Crystal record: Bi2InSe4Cl (C2/m)

The starting structure is a calculated one, made by putting other elements into a structure from the Materials Project or the Crystallography Open Database and relaxing it with the learned potential PET-OMat.

Method
We optimised the atoms and lattice with plane-wave PBEsol in our DFT code, keeping the symmetry. We then ran the hybrid HSE06 (VASP) on the result. For comparison we relaxed it with the machine-learned potential PET-MAD-S 1.6.

Computing times, on virtual CPUs of a shared AMD EPYC server
Method | k-points | One run
PBEsol (our DFT code) | 7×7×7 | 83 s on 1 CPU
r2SCAN (our DFT code) | 7×7×7 | 96 s on 1 CPU
MS-PBEl (VASP) | 7×7×7 | not given
SCAN0 (VASP) | 4×4×4 | not given
HSE06 (VASP) | 4×4×4 | not given
PET-MAD-S 1.6 | n/a | under 1 s on 1 CPU
One run is the wall time to compute the 8-atom cell from scratch, at fixed geometry with those k-points, plus any analysis of its bands, orbitals and charges, which differs between methods.

Spin-orbit coupling is left out of the properties listed below, though the crystal holds Bi. A review of the runs doubts the band gap and volume per atom from r2SCAN (our DFT code) and PET-MAD-S 1.6, as this method may have relaxed the cell to another structure than the given one.

Structure
data_Bi2InSe4Cl
_symmetry_space_group_name_H-M 'C2/m'
_symmetry_Int_Tables_number 12
_cell_length_a 12.78
_cell_length_b 4.039
_cell_length_c 8.758
_cell_angle_alpha 90
_cell_angle_beta 115.63
_cell_angle_gamma 90
loop_
_atom_site_label
_atom_site_fract_x
_atom_site_fract_y
_atom_site_fract_z
Cl1 0 0.5 0.5
Se1 0.1635 0 0.3229
Se2 0.3735 0 0.0599
In1 0 0 0
Bi1 0.199 0 0.7218

Stability
At 0 K, PBEsol finds no imaginary vibration at the zone centre.

Properties
Property | Method and value
Band gap (eV) | PBEsol gives 0.90, HSE06 gives 1.65
Formation energy (eV/atom) | PBEsol gives −0.533, PET-MAD-S 1.6 gives −0.636
Volume per atom (Å³) | PBEsol gives 25.47, PET-MAD-S 1.6 gives 27.54
Bulk modulus (GPa) | PBEsol gives 42, PET-MAD-S 1.6 gives 25
Harmonic-mean electron mass (m_e) | PBEsol gives 0.198

In PBEsol the gap is indirect; the valence edge is mainly Se p. SCAN0 typically makes a semiconductor's gap 0.7 eV too wide. The hybrid SCAN0 in the program VASP disagrees on the band gap, giving 2.40 eV.